Y4GaInN6 (C2/m)

Y4GaInN6 was derived from Y5ScN6 (C2/m) by replacing 20% of the Y by Ga in an ordered pattern, then replacing Sc by In.

The geometry is from HSE06 (VASP, 520 eV cutoff) under symmetry constraints. Single-point runs followed with G0W0@r2SCAN (VASP). Values from r2SCAN (VASP) follow a separate relaxation.

Computing times, on virtual CPUs of a shared Intel Xeon server
Method | k-points | One run
HSE06 (VASP) | 3×3×3 | 13 min on 16 CPUs
r2SCAN (VASP) | 6×6×5 | 3.5 min on 6 CPUs
MS2 (VASP) | 6×6×5 | 12 min on 2 CPUs
mBEEF (VASP) | 6×6×5 | 7.6 min on 2 CPUs
PBE0 (VASP) | 3×3×3 | 9.5 min on 16 CPUs
G0W0@r2SCAN (VASP) | 3×3×2 | 11 min on 16 CPUs
evGW0@r2SCAN (VASP) | 3×3×2 | 16 min on 16 CPUs
One run is the wall time to compute the 12-atom cell from scratch, at fixed geometry with those k-points, plus any analysis of its bands, orbitals and charges, which differs between methods. Semilocal runs correct the energies, forces and stresses of HSE06 (VASP) for a coarse k-mesh, and a single run's time leaves them out.

A machine-learned potential finds that this structure, once disturbed, distorts and gains at least 7 meV per atom. The G0W0@r2SCAN k-mesh misses a band edge, which was reached by a step of 0.56 eV along the r2SCAN bands. The HSE06 k-mesh is coarse, which can put its gap about 0.05 eV off.

The crystal is monoclinic, C2/m (No. 12), with a = 5.873 Å, b = 9.940 Å, c = 5.870 Å, β = 110.2°. Its sites are N 4i (0.239, 0, 0.760), 8j (0.244, 0.161, 0.246); In 2d (0, 1/2, 1/2); Ga 2a (0, 0, 0); Y 4g (0, 0.335, 0), 4h (0, 0.164, 1/2).

Band gap (eV): HSE06 gives 2.20, G0W0@r2SCAN gives 1.94, r2SCAN gives 1.62
Formation energy (eV/atom): HSE06 gives −1.161, r2SCAN gives −1.291
Volume per atom (Å³): HSE06 gives 13.40, r2SCAN gives 13.57
Harmonic-mean electron mass (m_e): r2SCAN gives 0.398

In HSE06 the gap is indirect. The self-consistent evGW0@r2SCAN in the program VASP gives a band gap of 1.92 eV. PBE0 typically makes a semiconductor's gap 0.5 eV too wide. The hybrid PBE0 in the program VASP disagrees on the band gap, giving 2.95 eV. Local-orbital PBEsol in the program SIESTA disagrees on the band gap, giving 1.04 eV.

At 0 K, the machine-learned potential PET-OMat-S finds it unstable, with imaginary vibration at the zone centre (down to 111i cm⁻¹).